Monoclinic BaV3O8 from first principles

BaV3O8 was modelled from CaV3O8 (C2/m) by replacing Ca by Ba.

Method
Structure relaxed by r2SCAN in the program VASP. Also run on that structure: MS0 (VASP). Relaxed separately: PBEsol (VASP) and the machine-learned potential SevenNet-0.

Computing times, on virtual CPUs of a shared AMD EPYC server
Method | k-points | One run
r2SCAN (VASP) | 6×6×5 | not given
r2SCAN (GPAW) | 6×6×5 | 27 min on 8 CPUs
PBEsol (VASP) | 6×6×5 | not given
MS0 (VASP) | 6×6×5 | not given
HSE06 (VASP) | 4×4×3 | not given
SevenNet-0 | n/a | under 1 s on 1 CPU
PBEsol+DMFT (w2dynamics) | 8×8×4 | not given
One run is the wall time to compute the 12-atom cell from scratch, at fixed geometry with those k-points, plus any analysis of its bands, orbitals and charges, which differs between methods. DMFT's k-points and times are for primitive cells, which can have fewer atoms, and one run covers its bands and all the iterations of its loop.

r2SCAN tends to overstate a metal's moments. MS0 is the first meta-GGA “made simple”. MS0 typically makes a semiconductor's gap 0.6 eV too narrow. The density of states is a broadened average over interpolated bands, and can be 20% or more from the value at the Fermi level itself. The spins were started parallel, and another order may lie lower.

Structure
data_BaV3O8
_symmetry_space_group_name_H-M 'C2/m'
_symmetry_Int_Tables_number 12
_cell_length_a 8.743
_cell_length_b 5.521
_cell_length_c 7.536
_cell_angle_alpha 90
_cell_angle_beta 93.43
_cell_angle_gamma 90
loop_
_atom_site_label
_atom_site_fract_x
_atom_site_fract_y
_atom_site_fract_z
O1 0.2142 0 0.5591
O2 0.6862 0 0.0841
O3 0.0235 0.2379 0.3197
Ba1 0 0 0
V1 0 0 0.5
V2 0.633 0 0.2925

Properties
Property | r2SCAN | PBEsol | SevenNet-0 | MS0
Band gap (eV) | 0.00 | 0.00 | n/a | 0.41
Formation energy (eV/atom) | −2.815 | −2.633 | n/a | n/a
Spin moment per atom (μB) | 0.08 | 0.08 | n/a | 0.08
Volume per atom (Å³) | 15.13 | 14.97 | 15.92 | n/a
Bulk modulus (GPa) | n/a | n/a | 43 | n/a
Density of states within 0.4 eV of E_F (states/eV per atom) | 0.15 | 0.31 | n/a | n/a

It has no band gap in r2SCAN, and the states at the Fermi level are mainly V d. Dynamical mean-field theory (PBEsol+DMFT in w2dynamics; U = 5.8 eV and J = 0.64 eV on V d; a static U of 8 eV on O p) describes the paramagnet at 600 K. Such results depend on U and J, and some true Mott insulators stay metals. The paramagnet is a bad metal, in which d electrons of V scatter too strongly to form quasiparticles, so it has no mass enhancement. It has unscreened d moments of up to 0.9 μB.

Experiment
A sample of this composition has been made, with a cell that fits P21/m (Chakrabarty et al., 2013).

Stability
At 0 K, SevenNet-0 finds a vibration that is very soft or unstable.